Cubic RuRh7 from first principles

This crystal was derived from RuPt7 (Fm-3m) by replacing Pt by Rh.

Structure relaxed by r2SCAN in our DFT code. Relaxed separately: the hybrid HSE06 (our DFT code), PBEsol (our DFT code) and the machine-learned potential PET-OMAD-S.

Computing times, on virtual CPUs of a shared Intel Xeon server
Method | k-points | One run
r2SCAN (our DFT code) | 9×9×9 | 67 s on 1 CPU
PBEsol (our DFT code) | 9×9×9 | 41 s on 1 CPU
revTPSS (VASP) | 9×9×9 | not given
HSE06 (our DFT code) | 7×7×7 | 77 s on 6 CPUs
PET-OMAD-S | n/a | under 1 s on 1 CPU
One run is the wall time to compute the 8-atom cell from scratch, at fixed geometry with those k-points, plus any analysis of its bands, orbitals and charges, which differs between methods.

The resistivity is only the part that phonons cause in a perfect, ordered crystal, by the Boltzmann equation with harmonic phonons and no thermal expansion. In tests, half of 74 compounds measured 1.1 to 2 times r2SCAN's value, or 1.2 to 2.1 times PBEsol's, in part from their defects. A quarter measured more, carbides often several times as much, and a few about a third less than was computed. HSE06 tends to make a metal's bands too wide and its moments too large, so a GGA is often nearer to measurement. The density of states is a broadened average over interpolated bands, and can be 20% or more from the value at the Fermi level itself.

{"space_group": "Fm-3m (No. 225)", "abc_angstrom": [7.594, 7.594, 7.594], "angles": [90, 90, 90], "sites": [["Ru", "4a", 0, 0, 0], ["Rh", "4b", 0, 0, 0.5], ["Rh", "24d", 0, 0.25, 0.25]]}

Property | r2SCAN | HSE06 | PBEsol | PET-OMAD-S
Formation energy (eV/atom) | 0.020 | 0.019 | 0.017 | 0.024
Volume per atom (Å³) | 13.69 | 13.44 | 13.48 | 13.46
Resistivity from phonons at 300 K (mean over directions), in μΩ cm | 7.14 | n/a | 6.32 | n/a
Bulk modulus (GPa) | n/a | n/a | 303 | 282
Density of states at E_F (states/eV per atom) | 1.24 | 0.86 | 1.25 | n/a
Shear modulus (GPa) | n/a | n/a | 179 | 183

It has no band gap in r2SCAN, and the states at the Fermi level are mainly Rh d. It has none in HSE06 either.

At 0 K, r2SCAN finds no imaginary vibration in a supercell of 64 atoms.